Relaxed structures: YCoSb2

One point defect at a time was put into YCoSb2: Co vacancy; Y vacancy; H interstitial. The perfect cell has 32 atoms. Its lattice was held, and the atoms relaxed.

YCoSb2 (P4/nmm), spin-polarized, relaxed in PBEsol:
{"group": "P4/nmm", "origin": 2, "cell": {"a": 4.273, "c": 9.318}, "sites": [["Co", "2a", 0.25, 0.75, 0], ["Sb", "2b", 0.25, 0.75, 0.5], ["Sb", "2c", 0.25, 0.25, 0.8576], ["Y", "2c", 0.25, 0.25, 0.2387]]}

YCoSb2 (P4/nmm), spin-polarized, relaxed in r2SCAN (doubtful):
{"group": "P4/nmm", "origin": 2, "cell": {"a": 4.334, "c": 9.476}, "sites": [["Co", "2a", 0.25, 0.75, 0], ["Sb", "2b", 0.25, 0.75, 0.5], ["Sb", "2c", 0.25, 0.25, 0.8627], ["Y", "2c", 0.25, 0.25, 0.2378]]}

A neutral Co vacancy in YCoSb2 (P4/nmm), 32-atom cell, spin-polarized, relaxed in PBEsol:
{"group": "I-4m2", "cell": {"a": 8.546, "c": 18.635}, "sites": [["Co", "2b", 0, 0, 0.5], ["Co", "4f", 0, 0.5, 0.0018], ["Co", "8g", 0.2449, 0.2449, 0.5], ["Sb", "2c", 0, 0.5, 0.25], ["Sb", "2d", 0, 0.5, 0.75], ["Sb", "4e", 0, 0, 0.2515], ["Sb", "8h", 0.2491, 0.2509, 0.25], ["Sb", "8i", 0, 0.239, 0.0642], ["Sb", "8i", 0, 0.2494, 0.5728], ["Y", "8i", 0, 0.2499, 0.8797], ["Y", "8i", 0, 0.2548, 0.3817]]}

A neutral Co vacancy in YCoSb2 (P4/nmm), 32-atom cell, spin-polarized, relaxed in r2SCAN (doubtful):
{"group": "I-4m2", "cell": {"a": 8.669, "c": 18.953}, "sites": [["Co", "2b", 0, 0, 0.5], ["Co", "4f", 0, 0.5, 0.0026], ["Co", "8g", 0.2473, 0.2473, 0.5], ["Sb", "2c", 0, 0.5, 0.25], ["Sb", "2d", 0, 0.5, 0.75], ["Sb", "4e", 0, 0, 0.2511], ["Sb", "8h", 0.2493, 0.2507, 0.25], ["Sb", "8i", 0, 0.2406, 0.0635], ["Sb", "8i", 0, 0.25, 0.5694], ["Y", "8i", 0, 0.2503, 0.8803], ["Y", "8i", 0, 0.2543, 0.382]]}

A neutral Y vacancy in YCoSb2 (P4/nmm), 32-atom cell, spin-polarized, relaxed in PBEsol:
{"group": "I4mm", "cell": {"a": 8.546, "c": 18.635}, "sites": [["Co", "8d", 0, 0.2529, 0.5023], ["Co", "8d", 0, 0.2535, 0.9983], ["Sb", "2a", 0, 0, 0.4324], ["Sb", "2a", 0, 0, 0.9298], ["Sb", "4b", 0, 0.5, 0.4274], ["Sb", "8c", 0.2438, 0.2438, 0.072], ["Sb", "8d", 0, 0.2471, 0.2472], ["Sb", "8d", 0, 0.2504, 0.7512], ["Y", "2a", 0, 0, 0.618], ["Y", "4b", 0, 0.5, 0.1207], ["Y", "8c", 0.2473, 0.2473, 0.3802]]}

A neutral Y vacancy in YCoSb2 (P4/nmm), 32-atom cell, spin-polarized, relaxed in r2SCAN (doubtful):
{"group": "I4mm", "cell": {"a": 8.669, "c": 18.953}, "sites": [["Co", "8d", 0, 0.2466, 0.9971], ["Co", "8d", 0, 0.2501, 0.5028], ["Sb", "2a", 0, 0, 0.434], ["Sb", "2a", 0, 0, 0.9258], ["Sb", "4b", 0, 0.5, 0.4312], ["Sb", "8c", 0.2471, 0.2471, 0.0698], ["Sb", "8d", 0, 0.248, 0.2486], ["Sb", "8d", 0, 0.2509, 0.7511], ["Y", "2a", 0, 0, 0.6183], ["Y", "4b", 0, 0.5, 0.1198], ["Y", "8c", 0.2472, 0.2472, 0.3809]]}

A neutral H interstitial in YCoSb2 (P4/nmm), 32-atom cell, spin-polarized, relaxed in PBEsol:
33
Lattice="0 8.5464 0 -8.5464 0 0 4.2732 4.2732 9.3175" pbc="T T T"
Co 0 4.338 0.105
Sb -4.273 2.213 1.287
Sb 0 2.176 1.343
Sb -4.273 6.462 1.287
Sb 0 6.5 1.343
Y -6.392 4.338 2.199
Y -2.154 4.338 2.199
Y -6.391 8.611 2.205
Y -2.156 8.611 2.205
Sb -6.41 2.202 4.635
Sb -2.136 2.202 4.635
Sb -4.273 4.338 4.624
Sb 0 4.338 4.628
Sb -6.41 6.473 4.635
Sb -2.136 6.473 4.635
Sb -4.273 8.611 4.647
Sb 0 8.611 4.647
Y -4.273 6.446 7.065
Y 0 6.446 7.083
Y -4.273 10.776 7.065
Y 0 10.777 7.083
H 0 8.611 7.643
Sb -2.14 4.338 7.979
Sb 2.14 4.338 7.979
Sb -2.262 8.611 7.993
Sb 2.262 8.611 7.993
Co 0 8.611 9.188
Co -4.273 4.338 9.303
Co 0 4.338 9.305
Co -2.147 6.479 9.3
Co 2.147 6.479 9.3
Co -2.147 10.743 9.3
Co 2.147 10.743 9.3

A neutral H interstitial in YCoSb2 (P4/nmm), 32-atom cell, spin-polarized, relaxed in r2SCAN (doubtful):
33
Lattice="0 8.6686 0 -8.6686 0 0 4.3343 4.3343 9.4763" pbc="T T T"
Co 0 4.4 0.126
Sb 0 2.208 1.319
Sb -4.334 2.252 1.261
Sb -4.334 6.548 1.261
Sb 0 6.592 1.319
Y -6.484 4.4 2.242
Y -2.184 4.4 2.242
Y -6.478 8.734 2.233
Y -2.19 8.734 2.233
Sb -6.502 2.233 4.713
Sb -2.167 2.233 4.713
Sb -4.334 4.4 4.706
Sb 0 4.4 4.715
Sb -6.502 6.567 4.713
Sb -2.167 6.567 4.713
Sb -4.334 8.734 4.723
Sb 0 8.734 4.718
Y -4.334 6.541 7.191
Y 0 6.545 7.211
Y -4.334 10.928 7.191
Y 0 10.924 7.211
H 0 8.734 7.781
Sb -2.171 4.4 8.16
Sb 2.171 4.4 8.16
Sb -2.312 8.734 8.176
Sb 2.312 8.734 8.176
Co 0 8.734 9.318
Co -4.334 4.4 9.46
Co 0 4.4 9.461
Co -2.175 6.576 9.457
Co 2.175 6.576 9.457
Co -2.175 10.893 9.457
Co 2.175 10.893 9.457
